Relaxed structures: KCl

The outermost plane of K on both faces of a (001) film of KCl was replaced by Na, Au or Tl. The film has 8 atoms in its cell. They relaxed, at the in-plane lattice that an earlier step gave it.

A (001) film of KCl, about 12 Å thick, relaxed in PBEsol (GPAW):
8
Lattice="4.396 0 0 0 4.396 0 0 0 22.373" pbc="T T F"
Cl 0 0 6.497
K 2.198 2.198 6.537
K 0 0 9.616
Cl 2.198 2.198 9.627
Cl 0 0 12.746
K 2.198 2.198 12.757
K 0 0 15.836
Cl 2.198 2.198 15.876

A (001) film of KCl, about 12 Å thick, with Na for the outermost K, relaxed in PBEsol (GPAW):
8
Lattice="4.396 0 0 0 4.396 0 0 0 22.3783" pbc="T T F"
Cl 0 0 6.646
Na 2.198 2.198 6.816
K 0 0 9.643
Cl 2.198 2.198 9.584
K 2.198 2.198 12.735
Cl 0 0 12.795
Na 0 0 15.563
Cl 2.198 2.198 15.732

A (001) film of KCl, about 12 Å thick, with Au for the outermost K, relaxed in PBEsol (GPAW):
8
Lattice="4.396 0 0 0 4.396 0 0 0 22.3783" pbc="T T F"
Cl 0 0 6.658
Au 2.198 2.198 7.158
K 0 0 9.517
Cl 2.198 2.198 9.643
Cl 0 0 12.736
K 2.198 2.198 12.861
Au 0 0 15.221
Cl 2.198 2.198 15.72

A (001) film of KCl, about 12 Å thick, with Tl for the outermost K, relaxed in PBEsol (GPAW):
8
Lattice="4.396 0 0 0 4.396 0 0 0 22.3783" pbc="T T F"
Tl 2.198 2.198 6.503
Cl 0 0 6.636
K 0 0 9.635
Cl 2.198 2.198 9.589
K 2.198 2.198 12.743
Cl 0 0 12.79
Cl 2.198 2.198 15.742
Tl 0 0 15.875
